Relaxed structures: Ge2Sb2S5

A uniaxial stress strained Ge2Sb2S5 along [001]. Positive strain is tensile. Indices refer to the conventional cell of the ordered crystal (Cm). On the tetragonal axes of the simpler crystal in which Ge and Sb aren't told apart, [001] is of the type <100>. The atoms and the rest of the lattice relaxed, so that the only stress is the imposed one.

Ge2Sb2S5 (Cm), -0.8% uniaxial strain along [001], relaxed in r2SCAN (VASP):
{"group": "Cm", "cell": {"a": 12.214, "b": 5.478, "c": 8.552, "beta": 131.28}, "sites": [["Ge", "2a", 0.0658, 0, 0.3471], ["Ge", "2a", 0.4865, 0, 0.9728], ["S", "2a", 0.0128, 0, 0.0243], ["S", "2a", 0.0849, 0.5, 0.3925], ["S", "2a", 0.2309, 0, 0.8388], ["S", "2a", 0.3127, 0.5, 0.2063], ["S", "2a", 0.425, 0, 0.6388], ["Sb", "2a", 0.1762, 0.5, 0.7705], ["Sb", "2a", 0.3053, 0, 0.2089]]}

Ge2Sb2S5 (Cm), -0.8% uniaxial strain along [001], relaxed in PBEsol (GPAW):
{"group": "Cm", "cell": {"a": 12.072, "b": 5.402, "c": 8.498, "beta": 133.72}, "sites": [["Ge", "2a", 0.0874, 0, 0.3719], ["Ge", "2a", 0.4869, 0, 0.9813], ["S", "2a", 0.0069, 0, 0.0172], ["S", "2a", 0.093, 0.5, 0.3912], ["S", "2a", 0.218, 0, 0.8167], ["S", "2a", 0.3093, 0.5, 0.2045], ["S", "2a", 0.4081, 0, 0.616], ["Sb", "2a", 0.1831, 0.5, 0.7848], ["Sb", "2a", 0.3072, 0, 0.2165]]}

Ge2Sb2S5 (Cm), +0.8% uniaxial strain along [001], relaxed in r2SCAN (VASP) (doubtful: the cells may differ in a second way, such as a distortion that only some of them made, so their differences needn't come from the stated change):
{"group": "Cm", "cell": {"a": 12.472, "b": 5.47, "c": 8.686, "beta": 133.08}, "sites": [["Ge", "2a", 0.0706, 0, 0.3484], ["Ge", "2a", 0.4784, 0, 0.9898], ["S", "2a", 0.0106, 0, 0.0248], ["S", "2a", 0.0787, 0.5, 0.3729], ["S", "2a", 0.2277, 0, 0.8299], ["S", "2a", 0.3102, 0.5, 0.1928], ["S", "2a", 0.4249, 0, 0.6207], ["Sb", "2a", 0.1835, 0.5, 0.7877], ["Sb", "2a", 0.3153, 0, 0.2329]]}

Ge2Sb2S5 (Cm), +0.8% uniaxial strain along [001], relaxed in PBEsol (GPAW):
{"group": "Cm", "cell": {"a": 12.212, "b": 5.395, "c": 8.635, "beta": 134.72}, "sites": [["Ge", "2a", 0.0913, 0, 0.3746], ["Ge", "2a", 0.4854, 0, 0.9837], ["S", "2a", 0.0064, 0, 0.0193], ["S", "2a", 0.0919, 0.5, 0.3897], ["S", "2a", 0.217, 0, 0.8141], ["S", "2a", 0.3084, 0.5, 0.1987], ["S", "2a", 0.4066, 0, 0.6113], ["Sb", "2a", 0.1843, 0.5, 0.7883], ["Sb", "2a", 0.3087, 0, 0.2202]]}

Ge2Sb2S5 (Cm), +1.6% uniaxial strain along [001], relaxed in r2SCAN (VASP) (doubtful: the cells may differ in a second way, such as a distortion that only some of them made, so their differences needn't come from the stated change):
{"group": "Cm", "cell": {"a": 12.537, "b": 5.472, "c": 8.755, "beta": 133.64}, "sites": [["Ge", "2a", 0.0729, 0, 0.3506], ["Ge", "2a", 0.4783, 0, 0.996], ["S", "2a", 0.0111, 0, 0.027], ["S", "2a", 0.0786, 0.5, 0.371], ["S", "2a", 0.2261, 0, 0.8272], ["S", "2a", 0.31, 0.5, 0.19], ["S", "2a", 0.4235, 0, 0.6148], ["Sb", "2a", 0.1843, 0.5, 0.7899], ["Sb", "2a", 0.3151, 0, 0.2335]]}

Ge2Sb2S5 (Cm), +1.6% uniaxial strain along [001], relaxed in PBEsol (GPAW):
{"group": "Cm", "cell": {"a": 12.248, "b": 5.395, "c": 8.647, "beta": 134.71}, "sites": [["Ge", "2a", 0.0081, 0.5, 0.0232], ["Ge", "2a", 0.2827, 0, 0.1868], ["S", "2a", 0.0134, 0, 0.008], ["S", "2a", 0.0939, 0.5, 0.3796], ["S", "2a", 0.1989, 0, 0.794], ["S", "2a", 0.294, 0.5, 0.2037], ["S", "2a", 0.3866, 0, 0.5792], ["Sb", "2a", 0.1073, 0, 0.42], ["Sb", "2a", 0.4149, 0.5, 0.6056]]}

Ge2Sb2S5 (Cm), +1.6% uniaxial strain along [001], other dimensions held, relaxed in r2SCAN (VASP) (doubtful: the cells may differ in a second way, such as a distortion that only some of them made, so their differences needn't come from the stated change):
{"group": "Cm", "cell": {"a": 12.384, "b": 5.477, "c": 8.758, "beta": 132.32}, "sites": [["Ge", "2a", 0.0687, 0, 0.346], ["Ge", "2a", 0.4801, 0, 0.9982], ["S", "2a", 0.0145, 0, 0.0317], ["S", "2a", 0.0789, 0.5, 0.3676], ["S", "2a", 0.2289, 0, 0.8363], ["S", "2a", 0.3061, 0.5, 0.1828], ["S", "2a", 0.4241, 0, 0.6159], ["Sb", "2a", 0.1826, 0.5, 0.7866], ["Sb", "2a", 0.3161, 0, 0.2347]]}

Ge2Sb2S5 (Cm), +1.6% uniaxial strain along [001], other dimensions held, relaxed in PBEsol (GPAW):
{"group": "Cm", "cell": {"a": 12.235, "b": 5.398, "c": 8.699, "beta": 134.66}, "sites": [["Ge", "2a", 0.2173, 0.5, 0.6255], ["Ge", "2a", 0.4939, 0, 0.0091], ["S", "2a", 0.1145, 0.5, 0.8079], ["S", "2a", 0.2058, 0, 0.6148], ["S", "2a", 0.2998, 0.5, 0.3933], ["S", "2a", 0.4033, 0, 0.1866], ["S", "2a", 0.4854, 0.5, 0.9776], ["Sb", "2a", 0.0853, 0, 0.7754], ["Sb", "2a", 0.3946, 0.5, 0.2098]]}
